Relaxed structures: Ge3Si3N8

One point defect at a time was put into Ge3Si3N8: Ge vacancy (site 1 of 3); Ge vacancy (site 2 of 3); O interstitial. The perfect cell has 28 atoms. Its lattice was held, and the atoms relaxed.

Ge3Si3N8 (Pm), relaxed in LDA (GPAW):
{"group": "Pm", "cell": {"a": 7.797, "b": 2.987, "c": 7.822, "beta": 119.84}, "sites": [["Ge", "1a", 0.2409, 0, 0.4147], ["Ge", "1b", 0.4051, 0.5, 0.1672], ["Ge", "1b", 0.8256, 0.5, 0.2297], ["N", "1a", 0.3168, 0, 0.0155], ["N", "1a", 0.3366, 0, 0.6793], ["N", "1a", 0.7014, 0, 0.6728], ["N", "1a", 0.9738, 0, 0.3], ["N", "1b", 0.0265, 0.5, 0.6952], ["N", "1b", 0.3145, 0.5, 0.3406], ["N", "1b", 0.6614, 0.5, 0.9594], ["N", "1b", 0.67, 0.5, 0.3428], ["Si", "1a", 0.1673, 0, 0.7618], ["Si", "1a", 0.5927, 0, 0.8241], ["Si", "1b", 0.7673, 0.5, 0.5969]]}

A neutral Ge vacancy (site 1 of 3) in Ge3Si3N8 (Pm), 28-atom cell, spin-polarized, relaxed in LDA (GPAW):
27
Lattice="0 -5.9746 0 7.8281 0 -0.015 3.9011 2.9873 6.7504" pbc="T T T"
N 5.377 -2.987 0.243
N 5.315 0 0.207
Si 5.295 -4.477 1.169
Si 5.295 -1.498 1.169
Ge 2.21 -4.479 1.504
Ge 2.21 -1.496 1.504
N 1.277 -2.987 1.975
N 1.24 0 1.996
N 3.914 -4.48 2.234
N 6.705 -4.475 2.226
N 3.914 -1.494 2.234
N 6.705 -1.499 2.226
Si 7.543 -2.987 2.692
Si 7.478 0 2.734
Ge 4.14 -1.444 4.079
Ge 4.14 1.444 4.079
N 7.904 -2.987 4.392
N 7.944 0 4.386
N 5.143 0 4.51
N 4.953 -2.987 4.553
N 10.257 -1.485 4.81
N 10.257 1.485 4.81
Si 9.451 -2.987 5.201
Si 9.432 0 5.259
Ge 6.471 -2.987 5.542
N 6.589 -1.439 6.496
N 6.589 1.439 6.496

A neutral Ge vacancy (site 2 of 3) in Ge3Si3N8 (Pm), 28-atom cell, spin-polarized, relaxed in LDA (GPAW):
27
Lattice="0 -5.9746 0 7.8281 0 -0.015 3.9011 2.9873 6.7504" pbc="T T T"
N 5.402 -2.981 0.14
N 5.402 -0.006 0.14
Si 5.41 -4.481 1.068
Si 5.372 -1.494 1.11
Ge 2.249 -1.494 1.603
N 4.04 -4.481 2.122
N 6.802 -4.481 2.155
N 1.387 -2.964 2.215
N 3.996 -1.494 2.173
N 6.742 -1.494 2.201
N 1.387 -0.023 2.215
Si 7.586 -2.983 2.716
Si 7.586 -0.004 2.716
Ge 4.108 -1.494 3.996
Ge 4.057 1.494 3.957
N 7.822 -2.994 4.448
N 7.822 0.007 4.448
N 4.937 -2.996 4.532
N 4.937 0.009 4.532
N 10.221 -1.494 4.689
N 10.225 1.494 4.721
Si 9.42 -2.993 5.126
Si 9.42 0.006 5.126
Ge 6.407 -2.947 5.631
Ge 6.407 -0.04 5.631
N 6.402 1.494 6.566
N 6.426 -1.494 6.72

A neutral O interstitial in Ge3Si3N8 (Pm), 28-atom cell, relaxed in LDA (GPAW):
29
Lattice="0 -5.9746 0 7.8281 0 -0.015 3.9011 2.9873 6.7504" pbc="T T T"
N 5.363 -3.039 0.122
N 5.413 -0.052 0.081
Si 5.364 -4.54 1.052
Si 5.364 -1.538 1.052
Ge 2.238 -4.527 1.527
Ge 2.238 -1.551 1.527
N 1.297 -0.052 1.908
N 1.314 -3.039 1.99
N 3.983 -4.554 2.119
N 3.983 -1.523 2.119
N 6.728 -4.545 2.183
N 6.728 -1.533 2.183
Si 7.549 -3.039 2.652
Si 7.585 -0.052 2.659
Ge 4.096 -1.586 3.923
Ge 4.096 1.483 3.923
N 7.854 -3.039 4.35
N 7.942 -0.052 4.353
N 4.978 -3.039 4.491
N 10.203 -1.579 4.533
N 10.203 1.476 4.533
N 4.744 -0.052 4.821
Si 9.426 -3.039 5.058
Si 9.591 -0.052 5.141
Ge 6.473 -3.039 5.512
Ge 6.566 -0.052 5.519
O 3.964 -0.052 5.97
N 6.525 -1.545 6.504
N 6.525 1.442 6.504
